Relaxed structures: Co7Ni5

One point defect at a time was put into Co7Ni5: Co vacancy (site 1 of 5); Ni vacancy (next to 5 Co and 7 Ni). The perfect cell has 36 atoms. Its lattice was held, and the atoms relaxed.

A neutral Co vacancy (site 1 of 5) in Co7Ni5 (Pmm2), 36-atom cell, spin-polarized, relaxed in PBEsol:
{"group": "Pmm2", "cell": {"a": 7.33, "b": 7.36, "c": 6.934}, "sites": [["Co", "1a", 0, 0, 0.4974], ["Co", "1d", 0.5, 0.5, 0.7446], ["Co", "2e", 0.3326, 0, 0.4964], ["Co", "2e", 0.3328, 0, 0.9998], ["Co", "2f", 0.1662, 0.5, 0.7445], ["Co", "2g", 0, 0.3332, 0.4966], ["Co", "2h", 0.5, 0.1649, 0.2478], ["Co", "4i", 0.1657, 0.1629, 0.2427], ["Co", "4i", 0.3317, 0.3321, 0.4953], ["Ni", "1d", 0.5, 0.5, 0.2473], ["Ni", "2f", 0.1665, 0.5, 0.2475], ["Ni", "2g", 0, 0.3317, 0.9974], ["Ni", "2h", 0.5, 0.167, 0.7452], ["Ni", "4i", 0.1657, 0.1656, 0.7483], ["Ni", "4i", 0.3324, 0.3322, 0.9958]]}

A neutral Ni vacancy (next to 5 Co and 7 Ni) in Co7Ni5 (Pmm2), 36-atom cell, spin-polarized, relaxed in PBEsol:
35
Lattice="0 0 6.9345 7.3301 0 0 0 7.3604 0" pbc="T T T"
Co 1.207 1.221 1.691
Co 3.665 1.219 1.71
Co 6.123 1.221 1.691
Ni 1.214 3.666 1.693
Ni 3.665 3.678 1.71
Ni 6.117 3.666 1.693
Co 1.22 6.144 1.712
Co 6.111 6.144 1.712
Co 3.665 6.15 1.715
Co 0 0.005 3.444
Co 2.431 0.01 3.43
Co 4.899 0.01 3.43
Co 0 2.458 3.436
Co 2.438 2.459 3.44
Co 4.892 2.459 3.44
Co 0 4.897 3.433
Co 2.433 4.887 3.443
Co 4.897 4.887 3.443
Ni 1.208 1.243 5.197
Ni 3.665 1.229 5.172
Ni 6.122 1.243 5.197
Co 1.208 3.671 5.187
Co 3.665 3.677 5.166
Co 6.122 3.671 5.187
Ni 1.22 6.138 5.169
Ni 3.665 6.132 5.165
Ni 6.11 6.138 5.169
Co 0 0.006 6.932
Co 2.439 0.009 6.928
Co 4.891 0.009 6.928
Ni 2.426 2.45 6.908
Ni 4.905 2.45 6.908
Ni 0 4.9 6.902
Ni 2.437 4.906 6.908
Ni 4.893 4.906 6.908
